Relaxed structures: Sc6PtTe2

In Sc6PtTe2, every Te atom was replaced by S or Se. Each began in the structure of Sc6PtTe2, and the atoms and the lattice relaxed within its symmetry.

Sc6PtTe2 (P-62m), relaxed in PBEsol:
{"group": "P-62m", "cell": {"a": 7.725, "c": 3.737}, "sites": [["Pt", "1a", 0, 0, 0], ["Sc", "3f", 0, 0.6063, 0], ["Sc", "3g", 0, 0.2475, 0.5], ["Te", "2d", "1/3", "2/3", 0.5]]}

Sc6PtTe2 (P-62m), relaxed in r2SCAN+SOC:
{"group": "P-62m", "cell": {"a": 7.785, "c": 3.805}, "sites": [["Pt", "1a", 0, 0, 0], ["Sc", "3f", 0, 0.6088, 0], ["Sc", "3g", 0, 0.2449, 0.5], ["Te", "2d", "1/3", "2/3", 0.5]]}

Sc6PtS2 (P-62m), relaxed in r2SCAN+SOC:
{"group": "P-62m", "cell": {"a": 7.325, "c": 3.681}, "sites": [["Pt", "1a", 0, 0, 0], ["S", "2d", "1/3", "2/3", 0.5], ["Sc", "3f", 0, 0.5975, 0], ["Sc", "3g", 0, 0.2632, 0.5]]}

Sc6PtSe2 (P-62m), relaxed in r2SCAN+SOC:
{"group": "P-62m", "cell": {"a": 7.513, "c": 3.712}, "sites": [["Pt", "1a", 0, 0, 0], ["Sc", "3f", 0, 0.601, 0], ["Sc", "3g", 0, 0.2558, 0.5], ["Se", "2d", "1/3", "2/3", 0.5]]}

Sc6PtSe2 (P-62m), held on the lattice of Sc6PtTe2, relaxed in r2SCAN:
{"group": "P-62m", "cell": {"a": 7.792, "c": 3.803}, "sites": [["Pt", "1a", 0, 0, 0], ["Sc", "3f", 0, 0.6028, 0], ["Sc", "3g", 0, 0.2499, 0.5], ["Se", "2d", "1/3", "2/3", 0.5]]}

Sc6PtSe2 (P-62m), held on the lattice of Sc6PtTe2, relaxed in PBEsol:
{"group": "P-62m", "cell": {"a": 7.725, "c": 3.737}, "sites": [["Pt", "1a", 0, 0, 0], ["Sc", "3f", 0, 0.5999, 0], ["Sc", "3g", 0, 0.2523, 0.5], ["Se", "2d", "1/3", "2/3", 0.5]]}

Sc6PtSe2 (P-62m), held on the lattice of Sc6PtTe2, relaxed in r2SCAN+SOC:
{"group": "P-62m", "cell": {"a": 7.785, "c": 3.804}, "sites": [["Pt", "1a", 0, 0, 0], ["Sc", "3f", 0, 0.6033, 0], ["Sc", "3g", 0, 0.2496, 0.5], ["Se", "2d", "1/3", "2/3", 0.5]]}
